Crystal record: RbYAg8 (C2/m)

This crystal was derived from CsYZn8 (C2/m; itself made from BaAl4 by substitution) by replacing Zn by Ag, then replacing Cs by Rb.

How was it computed?
PBE: plane-wave DFT, gave the structure
PET-OMAD-S: machine-learned potential, relaxed for itself

Computing times, on virtual CPUs of a shared Intel Xeon (Granite Rapids) server
Method | k-points | One run
PBE | 8×8×4 | 5.6 min on 1 CPU
r2SCAN+SOC | 8×8×4 | 5.6 min on 8 CPUs
PET-OMAD-S | n/a | under 1 s on 1 CPU
One run is the wall time to compute the 10-atom cell from scratch, at fixed geometry with those k-points, plus any analysis of its bands, orbitals and charges, which differs between methods.

An atom moved by 1.0 Å as the cell relaxed, so its bonds may not be those that it was built with. The density of states is a broadened average over interpolated bands, and can be 20% or more from the value at the Fermi level itself. PBE: This metal's shear constants change too much with the k-mesh or smearing to give.

Where are the atoms?
data_RbYAg8
_symmetry_space_group_name_H-M 'C2/m'
_symmetry_Int_Tables_number 12
_cell_length_a 13.654
_cell_length_b 4.509
_cell_length_c 7.971
_cell_angle_alpha 90
_cell_angle_beta 107.67
_cell_angle_gamma 90
loop_
_atom_site_label
_atom_site_fract_x
_atom_site_fract_y
_atom_site_fract_z
Ag1 0.7465 0 0.1375
Ag2 0.2192 0 0.381
Ag3 0.3804 0 0.2349
Ag4 0.5944 0 0.3417
Y1 0 0 0.5
Rb1 0 0 0

What does the calculation predict?
Formation energy (eV/atom): PBE gives 0.017, PET-OMAD-S gives 0.074
Volume per atom (Å³): PBE gives 23.38, PET-OMAD-S gives 21.51
Bulk modulus (GPa): PET-OMAD-S gives 58
Density of states at E_F (states/eV per atom): PBE gives 0.33
Highest phonon at Γ (cm⁻¹): PBE gives 158, PET-OMAD-S gives 171

It has no band gap in PBE.

What is known of its stability?
At 0 K, PET-OMAD-S finds no imaginary vibration in a supercell of 80 atoms.